Y2RuNiZn (Imm2)

The starting structure is a calculated one from the Open Quantum Materials Database.

Method
Our DFT code relaxed the cell in r2SCAN, with our DFT code's soft PAW datasets, plane waves to 500 eV, Gaussian smearing of 0.1 eV. A copy was also relaxed with the hybrid HSE06 (our DFT code), PBEsol (our DFT code) and the machine-learned potential MACE-MPA-0.

Computing times, on virtual CPUs of a shared AMD EPYC server
Method | k-points | One run
r2SCAN (our DFT code) | 11×11×11 | 2.2 min on 1 CPU
PBEsol (our DFT code) | 11×11×11 | 84 s on 1 CPU
mBEEF (VASP) | 11×11×11 | not given
r2SCAN+rVV10 (our DFT code) | 11×11×11 | 90 s on 1 CPU
HSE06 (our DFT code) | 9×9×9 | 59 s on 8 CPUs
MACE-MPA-0 | n/a | under 1 s on 1 CPU
PBEsol+DMFT (w2dynamics) | 10×10×10 | not given
One run is the wall time to compute the 5-atom cell from scratch, at fixed geometry with those k-points, plus any analysis of its bands, orbitals and charges, which differs between methods. DMFT's k-points and times are for primitive cells, which can have fewer atoms, and one run covers its bands and all the iterations of its loop.

The properties listed below are for a state with no moment on Ni. HSE06 tends to make a metal's bands too wide and its moments too large, so a GGA is often nearer to measurement. The density of states is a broadened average over interpolated bands, and can be 20% or more from the value at the Fermi level itself.

Properties
Property | r2SCAN | HSE06 | PBEsol | MACE-MPA-0
Formation energy (eV/atom) | −0.431 | −0.464 | −0.407 | −0.434
Volume per atom (Å³) | 19.07 | 19.15 | 18.55 | 19.60
Bulk modulus (GPa) | n/a | 100 | 106 | 85
Density of states at E_F (states/eV per atom) | 0.62 | 0.46 | 0.67 | n/a
Shear modulus (GPa) | n/a | 33 | 37 | 35
Debye temperature from elasticity (K) | n/a | 272 | 288 | 281
Highest phonon at Γ (cm⁻¹) | 198 | 205 | 212 | 190

It has no band gap in r2SCAN. It has none in HSE06 either. Dynamical mean-field theory (PBEsol+DMFT in w2dynamics; U = 8.5 eV and J = 0.93 eV on Ni d; U = 4.7 eV and J = 0.62 eV on Ru d) describes the paramagnet at 600 K. Such results depend on U and J. The paramagnet is a Fermi liquid. It has a mass enhancement of 1.1 and no large unscreened d moment.

Stability
At 0 K, r2SCAN finds no imaginary vibration at the zone centre.

Structure
{"space_group": "Imm2 (No. 44)", "abc_angstrom": [4.113, 8.261, 5.614], "angles": [90, 90, 90], "sites": [["Ni", "2a", 0, 0, 0.7378], ["Zn", "2b", 0.5, 0, 0.0022], ["Y", "4d", 0, 0.2938, 0.9968], ["Ru", "2a", 0, 0, 0.2918]]}